Crystal record: La6HfSc2 (C2/m)

This crystal was built from La2Sc (Immm) by replacing 33.3% of the Sc by Hf in an ordered pattern, then rearranging the Hf and Sc atoms into a pattern of space group C2/m.

Structure relaxed by PBEsol in the program VASP. Also run on that structure: the hybrid HSE06 (VASP) and r2SCAN (Quantum ESPRESSO). Relaxed separately: the machine-learned potential SevenNet-0.

Computing times, on virtual CPUs of a shared Intel Xeon server
Method | k-points | One run
PBEsol (VASP) | 4×4×4 | not given
r2SCAN (Quantum ESPRESSO) | 4×4×4 | 21 min on 16 CPUs
r2SCAN-L (VASP) | 4×4×4 | not given
HSE06 (VASP) | 4×4×4 | not given
SevenNet-0 | n/a | under 1 s on 1 CPU
One run is the wall time to compute the 18-atom cell from scratch, at fixed geometry with those k-points, plus any analysis of its bands, orbitals and charges, which differs between methods. HSE06 (VASP) takes its exact exchange from every second k-point along each axis.

HSE06 tends to make a metal's bands too wide and its moments too large, so a GGA is often nearer to measurement. The density of states is a broadened average over interpolated bands, and can be 20% or more from the value at the Fermi level itself.

Formation energy (eV/atom): PBEsol gives 0.099, SevenNet-0 gives 0.108
Volume per atom (Å³): PBEsol gives 29.59, SevenNet-0 gives 32.13
Bulk modulus (GPa): SevenNet-0 gives 33
Density of states within 0.4 eV of E_F (states/eV per atom): PBEsol gives 1.49, HSE06 gives 1.01, r2SCAN gives 1.24

It has no band gap in PBEsol. It has none in HSE06 either.

At 0 K, SevenNet-0 finds no imaginary vibration in a supercell of 72 atoms. In PBEsol another ordering, of space group C2/m, lies 3 meV/atom lower.

Monoclinic, C2/m (No. 12), with a = 11.563 Å, b = 10.333 Å, c = 9.856 Å, β = 115.3°
Hf 4i (0.1639, 0, 0.332)
Sc 4i (0.1584, 0, 0.829), 2b (0, 1/2, 0), 2d (0, 1/2, 1/2)
La 8j (0.1678, 0.3320, 0.337), 8j (0.3305, 0.1637, 0.168), 4h (0, 0.1620, 1/2), 4g (0, 0.1631, 0)